Relaxed structures: PbZr3O4F6

Hydrostatic pressure was applied to PbZr3O4F6. The atoms and the lattice relaxed at each pressure.

PbZr3O4F6 (Fm-3m), at 4 GPa, relaxed in PBEsol:
{"group": "Fm-3m", "cell": {"a": 10.819}, "sites": [["F", "48i", 0, 0.1644, 0.3356], ["O", "32f", 0.1165, 0.1165, 0.1165], ["Pb", "8c", 0.25, 0.25, 0.25], ["Zr", "24e", 0, 0, 0.2234]]}

PbZr3O4F6 (Fm-3m), at 8 GPa, relaxed in PBEsol:
{"group": "Fm-3m", "cell": {"a": 10.747}, "sites": [["F", "48i", 0, 0.1646, 0.3354], ["O", "32f", 0.117, 0.117, 0.117], ["Pb", "8c", 0.25, 0.25, 0.25], ["Zr", "24e", 0, 0, 0.2236]]}

PbZr3O4F6 (Fm-3m), at 12 GPa, relaxed in PBEsol:
{"group": "Fm-3m", "cell": {"a": 10.68}, "sites": [["F", "48i", 0, 0.1649, 0.3351], ["O", "32f", 0.1174, 0.1174, 0.1174], ["Pb", "8c", 0.25, 0.25, 0.25], ["Zr", "24e", 0, 0, 0.2237]]}

PbZr3O4F6 (Fm-3m), at 16 GPa, relaxed in PBEsol:
{"group": "Fm-3m", "cell": {"a": 10.619}, "sites": [["F", "48i", 0, 0.1651, 0.3349], ["O", "32f", 0.1177, 0.1177, 0.1177], ["Pb", "8c", 0.25, 0.25, 0.25], ["Zr", "24e", 0, 0, 0.2239]]}
